Relaxed structures: MgGeO3

Biaxial strain was applied to MgGeO3 in the (001) plane. Positive strain is tensile. Indices refer to the conventional cell of the ordered crystal (P21/m). The atoms and the rest of the lattice relaxed, so that the only stress is the imposed one.

MgGeO3 (P21/m), relaxed in rVV10 (our DFT code):
{"group": "P2_1/m", "cell": {"a": 5.609, "b": 3.027, "c": 7.412, "beta": 98.81}, "sites": [["Ge", "2e", 0.2841, 0.75, 0.7], ["Mg", "2e", 0.1879, 0.75, 0.1379], ["O", "2e", 0.0716, 0.75, 0.8573], ["O", "2e", 0.2322, 0.25, 0.5631], ["O", "2e", 0.4182, 0.25, 0.1859]]}

MgGeO3 (P21/m), +1.2% biaxial strain in the (001) plane, relaxed in HSE06+D3 (VASP):
{"group": "P2_1/m", "cell": {"a": 5.587, "b": 3.01, "c": 7.387, "beta": 99.17}, "sites": [["Ge", "2e", 0.2873, 0.75, 0.7069], ["Mg", "2e", 0.185, 0.75, 0.137], ["O", "2e", 0.0746, 0.75, 0.8582], ["O", "2e", 0.2358, 0.25, 0.5774], ["O", "2e", 0.416, 0.25, 0.1855]]}

MgGeO3 (P21/m), +1.2% biaxial strain in the (001) plane, relaxed in rVV10 (our DFT code):
{"group": "P2_1/m", "cell": {"a": 5.676, "b": 3.063, "c": 7.349, "beta": 99.92}, "sites": [["Ge", "2e", 0.2832, 0.75, 0.7023], ["Mg", "2e", 0.1876, 0.75, 0.1414], ["O", "2e", 0.071, 0.75, 0.8571], ["O", "2e", 0.2301, 0.25, 0.5655], ["O", "2e", 0.4172, 0.25, 0.1857]]}

MgGeO3 (P21/m), +1.2% biaxial strain in the (001) plane, relaxed in r2SCAN+D3(BJ) (our DFT code):
{"group": "P2_1/m", "cell": {"a": 5.607, "b": 3.012, "c": 7.236, "beta": 100.1}, "sites": [["Ge", "2e", 0.2826, 0.75, 0.7027], ["Mg", "2e", 0.1874, 0.75, 0.1416], ["O", "2e", 0.0713, 0.75, 0.8558], ["O", "2e", 0.2307, 0.25, 0.5679], ["O", "2e", 0.4195, 0.25, 0.1853]]}

MgGeO3 (P21/m), +2.4% biaxial strain in the (001) plane, relaxed in HSE06+D3 (VASP):
{"group": "P2_1/m", "cell": {"a": 5.653, "b": 3.045, "c": 7.336, "beta": 100.2}, "sites": [["Ge", "2e", 0.2863, 0.75, 0.7094], ["Mg", "2e", 0.1853, 0.75, 0.1397], ["O", "2e", 0.0736, 0.75, 0.8579], ["O", "2e", 0.2342, 0.25, 0.5805], ["O", "2e", 0.4156, 0.25, 0.1849]]}

MgGeO3 (P21/m), +2.4% biaxial strain in the (001) plane, relaxed in rVV10 (our DFT code):
{"group": "P2_1/m", "cell": {"a": 5.744, "b": 3.099, "c": 7.29, "beta": 101.0}, "sites": [["Ge", "2e", 0.2822, 0.75, 0.7046], ["Mg", "2e", 0.1879, 0.75, 0.1444], ["O", "2e", 0.0702, 0.75, 0.8568], ["O", "2e", 0.2277, 0.25, 0.5681], ["O", "2e", 0.4166, 0.25, 0.1856]]}

MgGeO3 (P21/m), +2.4% biaxial strain in the (001) plane, relaxed in r2SCAN+D3(BJ) (our DFT code):
{"group": "P2_1/m", "cell": {"a": 5.674, "b": 3.047, "c": 7.18, "beta": 101.1}, "sites": [["Ge", "2e", 0.2822, 0.75, 0.7053], ["Mg", "2e", 0.1873, 0.75, 0.1446], ["O", "2e", 0.0708, 0.75, 0.8556], ["O", "2e", 0.2292, 0.25, 0.5709], ["O", "2e", 0.4185, 0.25, 0.1851]]}

MgGeO3 (P21/m), +2.4% biaxial strain in the (001) plane, relaxed in LDA (CP2K):
{"group": "P2_1/m", "cell": {"a": 5.641, "b": 3.035, "c": 7.088, "beta": 101.39}, "sites": [["Ge", "2e", 0.2787, 0.75, 0.7041], ["Mg", "2e", 0.1886, 0.75, 0.1503], ["O", "2e", 0.0698, 0.75, 0.8554], ["O", "2e", 0.2229, 0.25, 0.5694], ["O", "2e", 0.4224, 0.25, 0.1887]]}

MgGeO3 (P21/m), +3.6% biaxial strain in the (001) plane, relaxed in HSE06+D3 (VASP):
{"group": "P2_1/m", "cell": {"a": 5.719, "b": 3.081, "c": 7.284, "beta": 101.07}, "sites": [["Ge", "2e", 0.286, 0.75, 0.7117], ["Mg", "2e", 0.1857, 0.75, 0.1419], ["O", "2e", 0.073, 0.75, 0.8575], ["O", "2e", 0.2335, 0.25, 0.5835], ["O", "2e", 0.4152, 0.25, 0.1845]]}

MgGeO3 (P21/m), +3.6% biaxial strain in the (001) plane, relaxed in rVV10 (our DFT code):
{"group": "P2_1/m", "cell": {"a": 5.812, "b": 3.135, "c": 7.238, "beta": 101.86}, "sites": [["Ge", "2e", 0.2822, 0.75, 0.7073], ["Mg", "2e", 0.188, 0.75, 0.1471], ["O", "2e", 0.0698, 0.75, 0.8567], ["O", "2e", 0.2269, 0.25, 0.5713], ["O", "2e", 0.4156, 0.25, 0.1853]]}

MgGeO3 (P21/m), +3.6% biaxial strain in the (001) plane, relaxed in r2SCAN+D3(BJ) (our DFT code):
{"group": "P2_1/m", "cell": {"a": 5.74, "b": 3.083, "c": 7.129, "beta": 101.95}, "sites": [["Ge", "2e", 0.2823, 0.75, 0.708], ["Mg", "2e", 0.1874, 0.75, 0.1472], ["O", "2e", 0.0705, 0.75, 0.8555], ["O", "2e", 0.2286, 0.25, 0.5743], ["O", "2e", 0.4176, 0.25, 0.1848]]}

MgGeO3 (P21/m), +3.6% biaxial strain in the (001) plane, relaxed in LDA (CP2K):
{"group": "P2_1/m", "cell": {"a": 5.708, "b": 3.07, "c": 7.059, "beta": 102.58}, "sites": [["Ge", "2e", 0.2743, 0.75, 0.7059], ["Mg", "2e", 0.1931, 0.75, 0.1511], ["O", "2e", 0.0666, 0.75, 0.8549], ["O", "2e", 0.2189, 0.25, 0.5721], ["O", "2e", 0.4254, 0.25, 0.1881]]}

MgGeO3 (P21/m), +3.6% biaxial strain in the (001) plane, other dimensions held, relaxed in HSE06+D3 (VASP):
{"group": "P2_1/m", "cell": {"a": 5.72, "b": 3.081, "c": 7.47, "beta": 98.17}, "sites": [["Ge", "2e", 0.3032, 0.75, 0.7188], ["Mg", "2e", 0.1773, 0.75, 0.1369], ["O", "2e", 0.0819, 0.75, 0.8616], ["O", "2e", 0.2546, 0.25, 0.5955], ["O", "2e", 0.4045, 0.25, 0.1809]]}

MgGeO3 (P21/m), +3.6% biaxial strain in the (001) plane, other dimensions held, relaxed in rVV10 (our DFT code):
{"group": "P2_1/m", "cell": {"a": 5.811, "b": 3.135, "c": 7.419, "beta": 99.13}, "sites": [["Ge", "2e", 0.297, 0.75, 0.7132], ["Mg", "2e", 0.1809, 0.75, 0.1418], ["O", "2e", 0.0771, 0.75, 0.8601], ["O", "2e", 0.2448, 0.25, 0.5822], ["O", "2e", 0.407, 0.25, 0.1827]]}

MgGeO3 (P21/m), +3.6% biaxial strain in the (001) plane, other dimensions held, relaxed in r2SCAN+D3(BJ) (our DFT code):
{"group": "P2_1/m", "cell": {"a": 5.739, "b": 3.083, "c": 7.303, "beta": 99.33}, "sites": [["Ge", "2e", 0.2965, 0.75, 0.7138], ["Mg", "2e", 0.1806, 0.75, 0.142], ["O", "2e", 0.0774, 0.75, 0.8588], ["O", "2e", 0.2459, 0.25, 0.585], ["O", "2e", 0.4093, 0.25, 0.182]]}
